Relaxed structures: NbWS2Se2

In NbWS2Se2, one S atom in 8 (next to 3 Nb) was replaced by Cl or As. All runs used one cell of 24 atoms, in which the atoms and the lattice relaxed.

Cl substituting for S (next to 3 Nb) in NbWS2Se2 (P3m1), 1 in 8, relaxed in PBE+D3(BJ) (VASP):
{"group": "P3m1", "cell": {"a": 6.566, "c": 12.393}, "sites": [["Cl", "1a", 0, 0, 0.617], ["Nb", "1c", "2/3", "1/3", 0.7467], ["Nb", "3d", 0.1746, 0.3493, 0.7456], ["S", "1c", "2/3", "1/3", 0.123], ["S", "3d", 0.1664, 0.3329, 0.1229], ["S", "3d", 0.5016, 0.0031, 0.6188], ["Se", "1a", 0, 0, 0.8792], ["Se", "1c", "2/3", "1/3", 0.3821], ["Se", "3d", 0.0008, 0.5004, 0.8881], ["Se", "3d", 0.167, 0.334, 0.3819], ["W", "1a", 0, 0, 0.2451], ["W", "3d", 0.5, 0.0001, 0.2449]]}

As substituting for S (next to 3 Nb) in NbWS2Se2 (P3m1), 1 in 8, relaxed in PBE+D3(BJ) (VASP):
{"group": "P3m1", "cell": {"a": 6.569, "c": 12.365}, "sites": [["As", "1a", 0, 0, 0.6032], ["Nb", "1c", "2/3", "1/3", 0.7437], ["Nb", "3d", 0.166, 0.332, 0.7448], ["S", "1c", "2/3", "1/3", 0.124], ["S", "3d", 0.0001, 0.5001, 0.6194], ["S", "3d", 0.1668, 0.3336, 0.1238], ["Se", "1a", 0, 0, 0.8861], ["Se", "1c", "2/3", "1/3", 0.3837], ["Se", "3d", 0.0002, 0.5001, 0.8871], ["Se", "3d", 0.1664, 0.3327, 0.3834], ["W", "1a", 0, 0, 0.2457], ["W", "3d", 0.5001, 0.0002, 0.2461]]}
